Relaxed structures: GaAl2N3

A uniaxial stress strained GaAl2N3 along [001]. Positive strain is tensile. The atoms and the rest of the lattice relaxed, so that the only stress is the imposed one.

GaAl2N3 (I-4m2), -1.5% uniaxial strain along [001], relaxed in r2SCAN (VASP):
{"group": "I-4m2", "cell": {"a": 3.141, "c": 13.012}, "sites": [["Al", "4e", 0, 0, 0.3314], ["Ga", "2a", 0, 0, 0], ["N", "2d", 0, 0.5, 0.75], ["N", "4f", 0, 0.5, 0.0882]]}

GaAl2N3 (I-4m2), -1.5% uniaxial strain along [001], relaxed in PBEsol (Quantum ESPRESSO):
{"group": "I-4m2", "cell": {"a": 3.144, "c": 13.018}, "sites": [["Al", "4e", 0, 0, 0.3315], ["Ga", "2a", 0, 0, 0], ["N", "2d", 0, 0.5, 0.75], ["N", "4f", 0, 0.5, 0.0877]]}

GaAl2N3 (I-4m2), -3% uniaxial strain along [001], relaxed in r2SCAN (VASP):
{"group": "I-4m2", "cell": {"a": 3.158, "c": 12.813}, "sites": [["Al", "4e", 0, 0, 0.3312], ["Ga", "2a", 0, 0, 0], ["N", "2d", 0, 0.5, 0.75], ["N", "4f", 0, 0.5, 0.0884]]}

GaAl2N3 (I-4m2), -3% uniaxial strain along [001], relaxed in PBEsol (Quantum ESPRESSO):
{"group": "I-4m2", "cell": {"a": 3.162, "c": 12.819}, "sites": [["Al", "4e", 0, 0, 0.3314], ["Ga", "2a", 0, 0, 0], ["N", "2d", 0, 0.5, 0.75], ["N", "4f", 0, 0.5, 0.0879]]}

GaAl2N3 (I-4m2), -4.5% uniaxial strain along [001], relaxed in r2SCAN (VASP):
{"group": "I-4m2", "cell": {"a": 3.176, "c": 12.615}, "sites": [["Al", "4e", 0, 0, 0.3311], ["Ga", "2a", 0, 0, 0], ["N", "2d", 0, 0.5, 0.75], ["N", "4f", 0, 0.5, 0.0886]]}

GaAl2N3 (I-4m2), -4.5% uniaxial strain along [001], relaxed in PBEsol (Quantum ESPRESSO):
{"group": "I-4m2", "cell": {"a": 3.18, "c": 12.621}, "sites": [["Al", "4e", 0, 0, 0.3313], ["Ga", "2a", 0, 0, 0], ["N", "2d", 0, 0.5, 0.75], ["N", "4f", 0, 0.5, 0.0881]]}

GaAl2N3 (I-4m2), -4.5% uniaxial strain along [001], other dimensions held, relaxed in r2SCAN (VASP):
{"group": "I-4m2", "cell": {"a": 3.124, "c": 12.615}, "sites": [["Al", "4e", 0, 0, 0.3312], ["Ga", "2a", 0, 0, 0], ["N", "2d", 0, 0.5, 0.75], ["N", "4f", 0, 0.5, 0.0885]]}

GaAl2N3 (I-4m2), -4.5% uniaxial strain along [001], other dimensions held, relaxed in PBEsol (Quantum ESPRESSO):
{"group": "I-4m2", "cell": {"a": 3.127, "c": 12.621}, "sites": [["Al", "4e", 0, 0, 0.3313], ["Ga", "2a", 0, 0, 0], ["N", "2d", 0, 0.5, 0.75], ["N", "4f", 0, 0.5, 0.088]]}
